Monoclinic CdHg2TeSSe from first principles

CdHg2TeSSe was derived from CdHg2S2Se (Cmc21) by replacing 50% of the S by Te in an ordered pattern.

Structure relaxed by r2SCAN in our DFT code. Also run on that structure: the hybrid HSE06 (VASP). Relaxed separately: PBEsol (our DFT code).

Computing times, on virtual CPUs of a shared Intel Xeon server
Method | k-points | One run
r2SCAN (our DFT code) | 4×4×4 | 2.7 min on 2 CPUs
PBEsol (our DFT code) | 4×4×4 | 3 min on 2 CPUs
r2SCAN+D3(BJ) (our DFT code) | 4×4×4 | 2.7 min on 2 CPUs
PBE0-1/3 (VASP) | 2×2×2 | not given
HSE06 (VASP) | 2×2×2 | not given
One run is the wall time to compute the 12-atom cell from scratch, at fixed geometry with those k-points, plus any analysis of its bands, orbitals and charges, which differs between methods.

Spin-orbit coupling is left out of the properties listed below, though the crystal holds Hg and Te. The formation energy's elemental references include the S8 molecule.

Monoclinic, P21 (No. 4), with a = 7.583 Å, b = 7.191 Å, c = 7.600 Å, β = 119.9°
S 2a (0.006, 0.372, 0.343)
Te 2a (0.326, 0.369, 0.001)
Se 2a (0.331, 0.869, 0.339)
Cd 2a (0.325, 0.499, 0.353)
Hg 2a (0.011, 0.014, 0.352), 2a (0.689, 0.474, 0.011)

Cd has 1 S at 2.55, 2 Se at 2.66 and 1 Te at 2.84 Å.

Band gap (eV): r2SCAN gives 0.15, HSE06 gives 0.63, PBEsol gives 0.00
Formation energy (eV/atom): r2SCAN gives −0.377, PBEsol gives −0.287
Volume per atom (Å³): r2SCAN gives 29.93, PBEsol gives 29.13
Bulk modulus (GPa): PBEsol gives 50
Shear modulus (GPa): PBEsol gives 14
Debye temperature from elasticity (K): PBEsol gives 154

The r2SCAN gap is so narrow that the bands may be crossed or inverted. PBE0-1/3 typically makes a semiconductor's gap 1.1 eV too wide. The hybrid PBE0-1/3 in the program VASP disagrees on the band gap, giving 1.81 eV. GAM in the program VASP disagrees on the volume per atom, giving 32.88 Å³.

At 0 K, r2SCAN finds no imaginary vibration at the zone centre. Its r2SCAN energy of mixing from CdHg2S2Se and CdHg2Te2Se in the Cmc21 structure is +6 meV/atom.